Relaxed structures: Pd2Ni

In Pd2Ni, a fraction x of the Ni atoms was replaced by Pt. Every composition used one cell of 12 atoms with 4 of these sites, and the atoms and the lattice relaxed.

Pd2Ni (P-1), spin-polarized, relaxed in PBEsol:
{"group": "P-1", "cell": {"a": 2.71, "b": 5.267, "c": 6.062, "alpha": 106.16, "beta": 90.0, "gamma": 104.9}, "sites": [["Ni", "2i", 0.1596, 0.319, 0.0395], ["Pd", "2i", 0.1835, 0.3672, 0.6308], ["Pd", "2i", 0.4767, 0.9532, 0.7421]]}

Pd2Ni (P-1), spin-polarized, relaxed in r2SCAN:
{"group": "P-1", "cell": {"a": 2.721, "b": 5.274, "c": 6.244, "alpha": 106.23, "beta": 90.01, "gamma": 104.87}, "sites": [["Ni", "2i", 0.1439, 0.2877, 0.0275], ["Pd", "2i", 0.1952, 0.3905, 0.65], ["Pd", "2i", 0.4748, 0.9502, 0.7194]]}

Pd8Ni3Pt (P1), spin-polarized, relaxed in r2SCAN:
12
Lattice="-5.0983 1.353 0.0628 0.0074 5.4392 0.0067 1.7734 2.7142 -6.1628" pbc="T T T"
Pt -1.873 4.069 -5.955
Ni -1.915 6.788 -5.94
Pd -3.589 5.434 -4.351
Pd -3.579 8.135 -4.356
Pd -0.825 2.712 -3.901
Pd -0.827 5.457 -3.936
Pd -2.458 6.793 -2.156
Pd -2.497 4.08 -2.087
Pd 0.24 1.362 -1.816
Pd 0.208 4.057 -1.746
Ni -1.395 2.714 -0.165
Ni -1.395 5.439 -0.151

Pd4NiPt (P1), spin-polarized, relaxed in PBEsol:
12
Lattice="-5.0299 1.3576 0.0756 0.0005 5.4325 -0.0012 1.7583 2.7178 -6.2261" pbc="T T T"
Pt -1.823 4.076 -5.991
Pt -1.823 6.792 -5.991
Pd -3.553 5.433 -4.37
Pd -3.553 8.149 -4.371
Pd -0.802 2.717 -3.91
Pd -0.802 5.433 -3.911
Pd -2.464 4.075 -2.195
Pd -2.464 6.791 -2.195
Pd 0.203 1.359 -1.808
Pd 0.203 4.075 -1.808
Ni -1.374 2.716 -0.18
Ni -1.373 5.432 -0.181

Pd4NiPt (P1), spin-polarized, relaxed in r2SCAN:
12
Lattice="-5.0998 1.3665 0.094 0.0015 5.4716 -0.0024 1.8054 2.739 -6.2924" pbc="T T T"
Pt -1.871 4.105 -6.048
Pt -1.871 6.841 -6.049
Pd -3.607 5.472 -4.407
Pd -3.606 8.208 -4.408
Pd -0.82 2.737 -3.955
Pd -0.819 5.473 -3.956
Pd -2.451 4.105 -2.158
Pd -2.451 6.841 -2.159
Pd 0.241 1.368 -1.87
Pd 0.242 4.104 -1.872
Ni -1.372 2.736 -0.161
Ni -1.371 5.472 -0.162

Pd8NiPt3 (P1), spin-polarized, relaxed in r2SCAN (doubtful):
12
Lattice="-5.1399 1.3602 0.0788 0.0095 5.4758 0.0045 1.8062 2.7359 -6.3563" pbc="T T T"
Pt -1.92 4.099 -6.133
Pt -1.93 6.826 -6.117
Pd -3.606 5.49 -4.412
Pd -3.599 8.205 -4.355
Pd -0.844 2.732 -4.019
Pd -0.822 5.466 -4.025
Pd -2.477 4.073 -2.196
Pd -2.485 6.841 -2.244
Pd 0.235 1.373 -1.909
Pd 0.254 4.1 -1.922
Ni -1.377 2.754 -0.157
Pt -1.374 5.473 -0.149

Pd2Pt (P-1), relaxed in PBEsol:
{"group": "P-1", "cell": {"a": 2.748, "b": 5.498, "c": 6.139, "alpha": 102.64, "beta": 102.93, "gamma": 90.05}, "sites": [["Pd", "2i", 0.1654, 0.5829, 0.3309], ["Pd", "2i", 0.4983, 0.7508, 0.9963], ["Pt", "2i", 0.1675, 0.0829, 0.3351]]}

Pd2Pt (P-1), relaxed in r2SCAN:
{"group": "P-1", "cell": {"a": 2.765, "b": 5.54, "c": 6.185, "alpha": 102.43, "beta": 102.91, "gamma": 90.04}, "sites": [["Pd", "2i", 0.165, 0.5828, 0.3303], ["Pd", "2i", 0.4978, 0.7511, 0.9952], ["Pt", "2i", 0.1677, 0.0825, 0.3357]]}
